Relaxed structures: La2RuAlO6

In La2RuAlO6, every Ru atom was replaced by Sc, Fe or Bi. Each began in the structure of La2RuAlO6, and the atoms and the lattice relaxed within its symmetry.

La2FeAlO6 (I4/m), spin-polarized, relaxed in PBEsol (VASP):
{"group": "I4/m", "cell": {"a": 5.321, "c": 7.614}, "sites": [["Al", "2a", 0, 0, 0], ["Fe", "2b", 0, 0, 0.5], ["La", "4d", 0, 0.5, 0.25], ["O", "4e", 0, 0, 0.2487], ["O", "8h", 0.2143, 0.2818, 0]]}
